Relaxed structures: TiW4

In TiW4, a fraction x of the Ti atoms was replaced by Ta. Every composition used one cell of 10 atoms with 2 of these sites, and the atoms and the lattice relaxed.

TiW4 (P-1), relaxed in r2SCAN:
{"group": "P-1", "cell": {"a": 2.766, "b": 4.465, "c": 6.858, "alpha": 108.97, "beta": 97.74, "gamma": 90.06}, "sites": [["Ti", "1a", 0, 0, 0], ["W", "2i", 0.2084, 0.8007, 0.6013], ["W", "2i", 0.4086, 0.6008, 0.2015]]}

TiW4 (P-1), relaxed in PBEsol:
{"group": "P-1", "cell": {"a": 2.745, "b": 4.443, "c": 6.827, "alpha": 108.98, "beta": 97.72, "gamma": 90.02}, "sites": [["Ti", "1a", 0, 0, 0], ["W", "2i", 0.2076, 0.8008, 0.6015], ["W", "2i", 0.4059, 0.6006, 0.201]]}

TiW4 (P-1), relaxed in HSE06:
{"group": "P-1", "cell": {"a": 2.771, "b": 4.453, "c": 6.835, "alpha": 108.96, "beta": 97.77, "gamma": 90.08}, "sites": [["Ti", "1a", 0, 0, 0], ["W", "2i", 0.2096, 0.8009, 0.6018], ["W", "2i", 0.4109, 0.6008, 0.2015]]}

TiW4 (P-1), relaxed in HSE12s+SOC:
{"group": "P-1", "cell": {"a": 2.765, "b": 4.461, "c": 6.842, "alpha": 109.0, "beta": 97.7, "gamma": 90.03}, "sites": [["Ti", "1a", 0, 0, 0], ["W", "2i", 0.2089, 0.8006, 0.6014], ["W", "2i", 0.4112, 0.6007, 0.2015]]}

TaTiW8 (P-1), relaxed in PBEsol:
{"group": "P-1", "cell": {"a": 5.241, "b": 5.241, "c": 6.879, "alpha": 77.99, "beta": 69.75, "gamma": 63.11}, "sites": [["Ta", "1a", 0, 0, 0], ["Ti", "1e", 0.5, 0.5, 0], ["W", "2i", 0.0029, 0.5986, 0.7984], ["W", "2i", 0.0034, 0.7964, 0.4002], ["W", "2i", 0.4972, 0.902, 0.2025], ["W", "2i", 0.4981, 0.7018, 0.6001]]}

TaTiW8 (P-1), relaxed in HSE06:
{"group": "P-1", "cell": {"a": 5.261, "b": 5.264, "c": 6.883, "alpha": 78.0, "beta": 69.75, "gamma": 63.34}, "sites": [["Ta", "1a", 0, 0, 0], ["Ti", "1e", 0.5, 0.5, 0], ["W", "2i", 0.0043, 0.7959, 0.3997], ["W", "2i", 0.0049, 0.5974, 0.7976], ["W", "2i", 0.4957, 0.9039, 0.2033], ["W", "2i", 0.4975, 0.7023, 0.6002]]}

TaTiW8 (P-1), relaxed in HSE12s+SOC:
{"group": "P-1", "cell": {"a": 5.262, "b": 5.264, "c": 6.89, "alpha": 78.0, "beta": 69.74, "gamma": 63.2}, "sites": [["Ta", "1a", 0, 0, 0], ["Ti", "1e", 0.5, 0.5, 0], ["W", "2i", 0.0038, 0.7961, 0.4001], ["W", "2i", 0.0047, 0.5976, 0.7976], ["W", "2i", 0.4959, 0.9036, 0.2034], ["W", "2i", 0.4976, 0.7024, 0.6]]}

TaW4 (P-1), relaxed in r2SCAN:
{"group": "P-1", "cell": {"a": 2.769, "b": 4.507, "c": 6.942, "alpha": 108.91, "beta": 97.55, "gamma": 90.02}, "sites": [["Ta", "1a", 0, 0, 0], ["W", "2i", 0.2033, 0.7992, 0.5984], ["W", "2i", 0.4049, 0.6016, 0.2032]]}

TaW4 (P-1), relaxed in PBEsol:
{"group": "P-1", "cell": {"a": 2.754, "b": 4.485, "c": 6.912, "alpha": 108.93, "beta": 97.53, "gamma": 90.06}, "sites": [["Ta", "1a", 0, 0, 0], ["W", "2i", 0.2029, 0.7992, 0.5985], ["W", "2i", 0.404, 0.6015, 0.2029]]}

TaW4 (P-1), relaxed in HSE06:
{"group": "P-1", "cell": {"a": 2.765, "b": 4.501, "c": 6.93, "alpha": 71.13, "beta": 82.47, "gamma": 89.99}, "sites": [["Ta", "1a", 0, 0, 0], ["W", "2i", 0.2037, 0.7992, 0.4016], ["W", "2i", 0.4056, 0.6017, 0.7966]]}

TaW4 (P-1), relaxed in HSE12s+SOC:
{"group": "P-1", "cell": {"a": 2.767, "b": 4.499, "c": 6.932, "alpha": 108.85, "beta": 97.48, "gamma": 90.02}, "sites": [["Ta", "1a", 0, 0, 0], ["W", "2i", 0.2033, 0.7992, 0.5984], ["W", "2i", 0.4064, 0.6016, 0.2032]]}
